Relaxed structures: Hf3S4Se2

One point defect at a time was put into a sheet of Hf3S4Se2: Se-on-S antisite (site 2 of 4); S-on-Se antisite (site 1 of 2); Se vacancy (site 2 of 2). The perfect cell has 27 atoms. Its lattice was held, and the atoms relaxed.

A neutral Se-on-S antisite (site 2 of 4) in a sheet of Hf3S4Se2, 27-atom cell, relaxed in PBE (GPAW):
27
Lattice="-8.3478 -7.251 0 10.4446 -3.6294 0 0 0 16.0634" pbc="T T F"
Se 2.78 -8.857 6.506
Se -4.146 -6.441 6.509
Se 5.586 -6.449 6.506
Se 2.074 -5.243 6.509
Se 8.346 -4.034 6.511
Se 4.887 -2.818 6.506
Se 1.386 -1.624 6.506
S -0.698 -7.647 6.715
S -1.393 -4.041 6.715
Hf -1.38 -9.652 8.149
Hf 1.378 -7.255 8.146
Hf -5.563 -4.832 8.14
Hf 4.183 -4.836 8.143
Hf 0.68 -3.632 8.146
Hf 10.442 -3.63 8.138
Hf -2.772 -2.432 8.149
Hf 3.484 -1.211 8.14
Hf -2.066 -6.04 8.152
S -6.257 -6.848 9.536
S 3.487 -6.85 9.543
S 6.271 -4.434 9.549
S 2.788 -3.225 9.543
S 0.713 -9.278 9.559
S -2.791 -8.059 9.565
S 0.02 -5.638 9.58
S -3.489 -4.436 9.565
S -0.69 -2.002 9.559

A neutral S-on-Se antisite (site 1 of 2) in a sheet of Hf3S4Se2, 27-atom cell, relaxed in PBE (GPAW):
27
Lattice="-8.3478 -7.251 0 10.4446 -3.6294 0 0 0 16.0634" pbc="T T F"
Se 2.766 -8.858 6.49
Se -4.146 -6.441 6.486
Se 5.589 -6.436 6.49
Se 4.894 -2.829 6.49
Se 1.373 -1.629 6.49
S -0.69 -7.654 6.7
S 2.077 -5.242 6.695
S -1.388 -4.031 6.7
S 8.345 -4.034 6.696
Hf -1.367 -9.669 8.135
Hf 1.384 -7.24 8.128
Hf -2.065 -6.04 8.132
Hf -5.563 -4.832 8.119
Hf 4.165 -4.84 8.128
Hf 0.691 -3.645 8.128
Hf 10.422 -3.634 8.124
Hf -2.766 -2.412 8.135
Hf 3.485 -1.211 8.119
S -2.789 -8.062 9.542
S 3.496 -6.862 9.535
S -6.26 -6.849 9.513
S -3.488 -4.432 9.542
S 6.256 -4.437 9.547
S 2.792 -3.211 9.535
S 0.719 -9.264 9.557
S 0.005 -5.641 9.572
S -0.679 -2.013 9.557

A neutral Se vacancy (site 2 of 2) in a sheet of Hf3S4Se2, 27-atom cell, relaxed in PBE (GPAW):
26
Lattice="-8.3478 -7.251 0 10.4446 -3.6294 0 0 0 16.0634" pbc="T T F"
Se 1.37 -1.617 6.399
Se 2.856 -8.83 6.495
Se -4.194 -6.347 6.492
Se 2.166 -5.249 6.495
Se 4.892 -2.922 6.492
S -0.695 -7.657 6.666
S 8.308 -4.117 6.708
S -1.466 -3.968 6.708
Hf -4.861 -8.46 8
Hf 0.677 -3.631 8.022
Hf 10.423 -3.634 8.022
Hf -1.358 -9.649 8.122
Hf 1.362 -7.26 8.128
Hf -2.051 -6.054 8.122
Hf -5.653 -5.076 8.32
Hf 4.009 -4.644 8.32
Hf -2.516 -2.366 8.354
S 0.722 -9.278 9.547
S -2.802 -8.063 9.517
S 3.548 -6.839 9.471
S 0.018 -5.625 9.547
S 6.236 -4.493 9.492
S -3.529 -4.389 9.492
S -6.3 -6.982 9.601
S 2.7 -3.115 9.601
S -0.551 -1.987 9.656
